Relaxed structures: In2AlN2As

The amount of Se in In2AlN2As was varied, by putting it in place of one N atom (site 1 of 4) in cells of 24 and 12 atoms. In each cell the atoms and the lattice relaxed.

Se substituting for N (site 1 of 4) in In2AlN2As (Pm), 12.5% Se, relaxed in PBEsol:
24
Lattice="0 0 -7.4624 -0.3254 6.3602 3.7312 9.1958 0.09 3.7312" pbc="T T T"
In 2.704 0.85 -5.616
N 0.518 1.122 -5.576
As 3.735 2.114 -3.731
N 0.637 4.049 -3.731
N 0.518 1.122 -1.887
N 3.603 5.378 -1.928
In 2.704 0.85 -1.846
Al 0.271 3.12 -1.841
As 7.065 3.625 -1.762
In 6.249 1.979 0
As 3.731 2.197 0
N 0.666 4.076 0
In 2.843 4.548 0
Se 6.393 6.264 0
Al 0.271 3.12 1.841
As 7.065 3.625 1.762
N 3.603 5.378 1.928
Al 5.466 5.473 2.182
In 6.234 2.379 3.731
In 2.767 4.427 3.731
N 6.291 6.211 3.731
In -0.136 6.258 3.731
In 8.735 6.306 3.731
Al 5.466 5.473 5.28

Se substituting for N (site 1 of 4) in In2AlN2As (Pm), 25% Se, relaxed in PBEsol:
12
Lattice="0 0 -3.7601 0.1831 -6.5595 0 -9.4573 -0.3074 0" pbc="T T T"
In -6.404 -5.907 -1.88
N -8.607 -5.559 -1.88
Al -8.91 -3.593 -1.88
As -1.947 -3.055 -1.88
N -5.55 -1.301 -1.88
Al -3.694 -1.336 -1.88
In -8.935 -6.83 0
As -5.428 -4.531 0
In -2.921 -4.385 0
N -8.542 -2.682 0
In -6.404 -2.179 0
Se -2.489 -0.305 0
